Relaxed structures: Zn3Si2GeN6

A uniaxial stress strained Zn3Si2GeN6 along [11-20]. Positive strain is tensile. Indices refer to the conventional cell of the ordered crystal (P31m). On the hexagonal axes of the simpler crystal in which Ge and Si aren't told apart, [11-20] is of the type <10-10>. The atoms and the rest of the lattice relaxed, so that the only stress is the imposed one.

Zn3Si2GeN6 (P31m), -0.8% uniaxial strain along [11-20], relaxed in PBE (VASP):
{"group": "Cm", "cell": {"a": 5.36, "b": 9.387, "c": 5.302, "beta": 90.0}, "sites": [["Ge", "2a", 0.1672, 0.5, 0.9706], ["N", "2a", 0.02, 0, 0.1078], ["N", "2a", 0.1653, 0.5, 0.6342], ["N", "4b", 0.1651, 0.1666, 0.6681], ["N", "4b", 0.4907, 0.1766, 0.1079], ["Si", "4b", 0.1668, 0.1667, 0.9818], ["Zn", "2a", 0.0101, 0, 0.5072], ["Zn", "4b", 0.4961, 0.1712, 0.5073]]}

Zn3Si2GeN6 (P31m), +0.8% uniaxial strain along [11-20], relaxed in PBE (VASP):
{"group": "Cm", "cell": {"a": 5.446, "b": 9.333, "c": 5.29, "beta": 90.02}, "sites": [["Ge", "2a", 0.3339, 0, 0.9711], ["N", "2a", 0.332, 0, 0.6337], ["N", "2a", 0.4802, 0.5, 0.1077], ["N", "4b", 0.0106, 0.3233, 0.1076], ["N", "4b", 0.3319, 0.3333, 0.667], ["Si", "4b", 0.3335, 0.3334, 0.9819], ["Zn", "2a", 0.4916, 0.5, 0.5083], ["Zn", "4b", 0.0051, 0.3288, 0.5082]]}

Zn3Si2GeN6 (P31m), +1.6% uniaxial strain along [11-20], relaxed in PBE (VASP):
{"group": "Cm", "cell": {"a": 5.489, "b": 9.308, "c": 5.284, "beta": 90.04}, "sites": [["Ge", "2a", 0.3346, 0, 0.9714], ["N", "2a", 0.3307, 0, 0.6334], ["N", "2a", 0.4802, 0.5, 0.1076], ["N", "4b", 0.0113, 0.3233, 0.1074], ["N", "4b", 0.3304, 0.3332, 0.6665], ["Si", "4b", 0.3338, 0.3334, 0.9819], ["Zn", "2a", 0.4923, 0.5, 0.5088], ["Zn", "4b", 0.0056, 0.3287, 0.5086]]}

Zn3Si2GeN6 (P31m), +1.6% uniaxial strain along [11-20], other dimensions held, relaxed in PBE (VASP):
{"group": "Cm", "cell": {"a": 5.489, "b": 9.358, "c": 5.296, "beta": 90.0}, "sites": [["Ge", "2a", 0.3343, 0, 0.0289], ["N", "2a", 0.3314, 0, 0.3665], ["N", "2a", 0.4797, 0.5, 0.8927], ["N", "4b", 0.011, 0.3231, 0.893], ["N", "4b", 0.3312, 0.3333, 0.3335], ["Si", "4b", 0.3337, 0.3334, 0.0184], ["Zn", "2a", 0.4921, 0.5, 0.4906], ["Zn", "4b", 0.0054, 0.3288, 0.4908]]}
